Computed properties of Hg2SiSeS3 (P1)

Hg2SiSeS3 was built from Hg2SiS4 (I-4) by replacing 25% of the S by Se in an ordered pattern.

Method
r2SCAN: meta-GGA DFT (our DFT code), gave the structure
HSE06: hybrid DFT (our DFT code), at the r2SCAN geometry
PBEsol: plane-wave DFT (our DFT code), relaxed for itself
TASK: meta-GGA DFT (GPAW), at the r2SCAN geometry

Computing times, on virtual CPUs of a shared AMD EPYC server
Method | k-points | One run
r2SCAN (our DFT code) | 6×6×6 | 3 min on 1 CPU
PBEsol (our DFT code) | 6×6×6 | 2 min on 1 CPU
TASK (GPAW) | 6×6×6 | not given
LMBJ (VASP) | 6×6×6 | not given
HSE06 (our DFT code) | 4×4×4 | 81 s on 2 CPUs
r2SCANh (our DFT code) | 4×4×4 | 1.7 min on 2 CPUs
One run is the wall time to compute the 7-atom cell from scratch, at fixed geometry with those k-points, plus any analysis of its bands, orbitals and charges, which differs between methods.

Spin-orbit coupling is left out of the properties listed below, though the crystal holds Hg. The formation energy's elemental references include the S8 molecule.

Structure
Triclinic, P1 (No. 1), with a = 5.508 Å, b = 5.551 Å, c = 6.715 Å, α = 113.4°, β = 113.6°, γ = 90.5°
Si (0.502, 0.492, 0.993)
Se (0.377, 0.810, 0.261)
S (0.571, 0.623, 0.757), (0.858, 0.424, 0.233), (0.188, 0.144, 0.755)
Hg (0.004, 0.001, 0.001), (0.749, 0.256, 0.500)

Si has 3 S at 2.13 to 2.14 and 1 Se at 2.30 Å; Hg has 3 S at 2.57 to 2.61 and 1 Se at 2.65 Å.

Properties
Band gap (eV): r2SCAN gives 1.40, HSE06 gives 1.98, PBEsol gives 1.06, TASK gives 2.07
Formation energy (eV/atom): r2SCAN gives −0.445, PBEsol gives −0.387
Volume per atom (Å³): r2SCAN gives 24.17, PBEsol gives 23.25
Mean static permittivity: r2SCAN gives 16.0
Bulk modulus (GPa): PBEsol gives 36
Harmonic-mean electron mass (m_e): r2SCAN gives 0.217, PBEsol gives 0.173

In r2SCAN the gap is indirect; the valence edge is mainly S p and Se p.

Stability
At 0 K, r2SCAN finds no imaginary vibration at the zone centre.